Relaxed structures: CaZrO3

In CaZrO3, one Ca atom in 8 was replaced by Ce or Er. All runs used one cell of 40 atoms, in which the atoms and the lattice relaxed.

Er substituting for Ca in CaZrO3 (Pnma), 1 in 8, spin-polarized, relaxed in PBEsol:
40
Lattice="-5.7455 0 -5.5476 5.7527 0 -5.555 0.0036 -7.9742 -5.5513" pbc="T T T"
O -1.126 -7.499 -14.952
Er 0.355 -5.981 -13.961
O -0.242 -5.981 -11.734
Zr 0.005 -3.983 -11.107
Ca -2.563 -5.981 -11.022
Ca 3.182 -5.981 -11.024
O 0.256 -1.99 -10.501
O -4.035 -7.478 -9.988
O 1.734 -7.515 -10.013
O -4.035 -4.483 -9.988
O 1.734 -4.446 -10.013
O -1.145 -7.505 -9.426
O -1.145 -4.456 -9.426
O 4.62 -4.462 -9.405
O -2.621 -1.992 -8.933
O 3.128 -1.995 -8.937
Ca 0.306 -5.981 -8.407
Zr -2.857 -3.984 -8.326
Zr 2.877 -3.987 -8.323
Ca -0.293 -1.989 -8.256
Zr -2.872 0 -8.319
O -3.102 -5.981 -7.711
O 2.632 -5.981 -7.722
O -4.612 -3.556 -7.252
O 1.137 -0.431 -7.256
O 1.154 -3.52 -7.231
O -1.728 -3.527 -6.633
O 4.018 -3.518 -6.639
O -1.731 -0.469 -6.635
O 4.021 -0.46 -6.637
O -0.248 -5.981 -6.163
Zr 0.004 -7.972 -5.555
Zr 0.004 -3.989 -5.555
Ca -3.172 -2.003 -5.625
Ca 2.577 -1.984 -5.628
Zr 0.001 -0.004 -5.556
O 0.253 -1.997 -4.95
Zr -2.861 -0.003 -2.775
Ca -0.297 -1.998 -2.705
O 1.15 -0.467 -1.68

Er substituting for Ca in CaZrO3 (Pnma), 1 in 8, spin-polarized, relaxed in r2SCAN:
40
Lattice="-5.7717 0 -5.5786 5.7745 0 -5.5814 0.0014 -8.0178 -5.58" pbc="T T T"
O -1.115 -7.543 -15.007
Er 0.349 -6.013 -14.036
O -0.232 -6.013 -11.816
Zr 0.001 -4.002 -11.16
Ca -2.576 -6.013 -11.087
Ca 3.182 -6.013 -11.095
O 0.249 -2.003 -10.57
O 1.743 -7.569 -10.069
O 1.743 -4.457 -10.069
O -4.066 -7.515 -10.032
O -4.066 -4.512 -10.032
O -1.151 -7.543 -9.475
O -1.151 -4.483 -9.475
O 4.657 -4.483 -9.428
O -2.634 -2.006 -8.97
O 3.139 -2.003 -8.972
Ca 0.312 -6.013 -8.443
Zr -2.865 -4.002 -8.372
Zr 2.884 -4.009 -8.361
Zr -2.889 0 -8.36
Ca -0.292 -1.987 -8.305
O -3.141 -6.013 -7.767
O 2.645 -6.013 -7.771
O -4.643 -3.601 -7.305
O 1.153 -3.547 -7.272
O 1.13 -0.408 -7.306
O -1.748 -3.564 -6.659
O 4.027 -3.551 -6.662
O -1.746 -0.458 -6.66
O 4.025 -0.444 -6.66
O -0.253 -6.013 -6.187
Zr 0 -8.014 -5.589
Zr 0 -4.012 -5.589
Ca -3.187 -2.016 -5.648
Ca 2.586 -1.993 -5.649
Zr -0.001 -0.007 -5.58
O 0.247 -2.006 -4.99
Zr -2.866 -0.006 -2.792
Ca -0.293 -2.022 -2.725
O 1.152 -0.462 -1.692
